Relaxed structures: CuInTe2

In CuInTe2, one In atom in 8 was replaced by Hf or Ta. All runs used one cell of 32 atoms, in which the atoms and the lattice relaxed.

Hf substituting for In in CuInTe2 (I-42d), 1 in 8, spin-polarized, relaxed in r2SCAN:
{"group": "I-4", "cell": {"a": 8.813, "c": 25.044}, "sites": [["Cu", "4e", 0, 0, 0.2497], ["Cu", "4f", 0, 0.5, 0.0008], ["Cu", "8g", 0.2483, 0.7495, 0.1252], ["Hf", "2a", 0, 0, 0], ["In", "2b", 0, 0, 0.5], ["In", "2c", 0, 0.5, 0.25], ["In", "2d", 0, 0.5, 0.75], ["In", "8g", 0.2472, 0.2492, 0.6255], ["Te", "8g", 0.0158, 0.7666, 0.1876], ["Te", "8g", 0.0162, 0.262, 0.9386], ["Te", "8g", 0.0174, 0.2663, 0.4375], ["Te", "8g", 0.0201, 0.7669, 0.6879]]}

Hf substituting for In in CuInTe2 (I-42d), 1 in 8, spin-polarized, relaxed in PBEsol:
{"group": "I-4", "cell": {"a": 8.745, "c": 24.787}, "sites": [["Cu", "4e", 0, 0, 0.2502], ["Cu", "4f", 0, 0.5, 0.0007], ["Cu", "8g", 0.2478, 0.7497, 0.1248], ["Hf", "2a", 0, 0, 0], ["In", "2b", 0, 0, 0.5], ["In", "2c", 0, 0.5, 0.25], ["In", "2d", 0, 0.5, 0.75], ["In", "8g", 0.2476, 0.2495, 0.6257], ["Te", "8g", 0.0181, 0.7688, 0.1877], ["Te", "8g", 0.0182, 0.2629, 0.9392], ["Te", "8g", 0.0186, 0.2681, 0.4376], ["Te", "8g", 0.0227, 0.7682, 0.6876]]}

Hf substituting for In in CuInTe2 (I-42d), 1 in 8, spin-polarized, relaxed in HSE06:
{"group": "I-4", "cell": {"a": 8.822, "c": 25.169}, "sites": [["Cu", "4e", 0, 0, 0.2487], ["Cu", "4f", 0, 0.5, 0.0004], ["Cu", "8g", 0.2495, 0.2504, 0.3745], ["Hf", "2a", 0, 0, 0], ["In", "2b", 0, 0, 0.5], ["In", "2c", 0, 0.5, 0.25], ["In", "2d", 0, 0.5, 0.75], ["In", "8g", 0.2458, 0.2488, 0.6254], ["Te", "8g", 0.0124, 0.7627, 0.1872], ["Te", "8g", 0.0127, 0.2611, 0.9374], ["Te", "8g", 0.0148, 0.2635, 0.4376], ["Te", "8g", 0.0168, 0.7653, 0.6885]]}

Ta substituting for In in CuInTe2 (I-42d), 1 in 8, spin-polarized, relaxed in r2SCAN:
{"group": "I-4", "cell": {"a": 8.808, "c": 24.877}, "sites": [["Cu", "4e", 0, 0, 0.2508], ["Cu", "4f", 0, 0.5, 0.0001], ["Cu", "8g", 0.2482, 0.7516, 0.1244], ["In", "2b", 0, 0, 0.5], ["In", "2c", 0, 0.5, 0.25], ["In", "2d", 0, 0.5, 0.75], ["In", "8g", 0.2483, 0.7493, 0.8752], ["Ta", "2a", 0, 0, 0], ["Te", "8g", 0.0165, 0.2667, 0.4374], ["Te", "8g", 0.0165, 0.7676, 0.1877], ["Te", "8g", 0.0167, 0.259, 0.9403], ["Te", "8g", 0.0189, 0.7656, 0.6869]]}

Ta substituting for In in CuInTe2 (I-42d), 1 in 8, spin-polarized, relaxed in PBEsol:
{"group": "I-4", "cell": {"a": 8.735, "c": 24.65}, "sites": [["Cu", "4e", 0, 0, 0.2511], ["Cu", "4f", 0, 0.5, 0], ["Cu", "8g", 0.2475, 0.7513, 0.1244], ["In", "2b", 0, 0, 0.5], ["In", "2c", 0, 0.5, 0.25], ["In", "2d", 0, 0.5, 0.75], ["In", "8g", 0.2477, 0.7495, 0.8753], ["Ta", "2a", 0, 0, 0], ["Te", "8g", 0.0181, 0.2686, 0.4375], ["Te", "8g", 0.0183, 0.7698, 0.1879], ["Te", "8g", 0.0196, 0.2583, 0.9411], ["Te", "8g", 0.0212, 0.7671, 0.6866]]}

Ta substituting for In in CuInTe2 (I-42d), 1 in 8, spin-polarized, relaxed in HSE06:
{"group": "I-4", "cell": {"a": 8.83, "c": 25.005}, "sites": [["Cu", "4e", 0, 0, 0.2505], ["Cu", "4f", 0, 0.5, 0.0002], ["Cu", "8g", 0.249, 0.2491, 0.8754], ["In", "2b", 0, 0, 0.5], ["In", "2c", 0, 0.5, 0.25], ["In", "2d", 0, 0.5, 0.75], ["In", "8g", 0.2488, 0.7498, 0.8752], ["Ta", "2a", 0, 0, 0], ["Te", "8g", 0.0136, 0.2574, 0.9398], ["Te", "8g", 0.0139, 0.264, 0.4375], ["Te", "8g", 0.014, 0.7646, 0.1876], ["Te", "8g", 0.0152, 0.7632, 0.687]]}
